Zr4PtIn2Ga (I4/mmm)

Zr4PtIn2Ga was modelled from Zr4AuIn3 (P4/mmm) by replacing Au by Pt, then replacing 33.3% of the In by Ga in an ordered pattern.

How was it computed?
We optimised the atoms and lattice with plane-wave r2SCAN, keeping the symmetry. For comparison we relaxed it with the hybrid HSE06, PBEsol and the machine-learned potential SevenNet-l3i5.

Computing times, on virtual CPUs of a shared AMD EPYC server
Method | k-points | One run
r2SCAN | 8×8×8 | 2.4 min on 2 CPUs
PBEsol | 8×8×8 | 2 min on 1 CPU
HSE06 | 8×8×8 | 1.7 min on 16 CPUs
SevenNet-l3i5 | n/a | under 1 s on 1 CPU
One run is the wall time to compute the 16-atom cell from scratch, at fixed geometry with those k-points, plus any analysis of its bands, orbitals and charges, which differs between methods.

HSE06 tends to make a metal's bands too wide and its moments too large, so a GGA is often nearer to measurement. The density of states is a broadened average over interpolated bands, and can be 20% or more from the value at the Fermi level itself.

Where are the atoms?
Tetragonal, I4/mmm (No. 139), with a = 4.381 Å, c = 33.644 Å
Zr 8g (0, 1/2, 0.0563), 8g (0, 1/2, 0.1824)
In 4e (0, 0, 0.2499), 4e (0, 0, 0.3804)
Ga 4e (0, 0, 0.1194)
Pt 2a (0, 0, 0), 2b (0, 0, 1/2)

What does the calculation predict?
Property | r2SCAN | HSE06 | PBEsol | SevenNet-l3i5
Formation energy (eV/atom) | −0.600 | −0.596 | −0.568 | −0.533
Volume per atom (Å³) | 20.18 | 20.10 | 19.58 | 20.52
Bulk modulus (GPa) | n/a | n/a | 116 | 113
Density of states within 0.4 eV of E_F (states/eV per atom) | 0.66 | 0.54 | 0.70 | n/a
Shear modulus (GPa) | n/a | n/a | 51 | 22
Debye temperature from elasticity (K) | n/a | n/a | 293 | 195

It has no band gap in r2SCAN, and the states at the Fermi level are mainly Zr d. It has none in HSE06 either.

What is known of its stability?
At 0 K, SevenNet-l3i5 finds it unstable, with imaginary vibration at the zone centre (down to 43i cm⁻¹). Its r2SCAN energy of mixing from Zr4PtIn3 and Zr4PtGa3 in the P4/mmm structure is +17 meV/atom.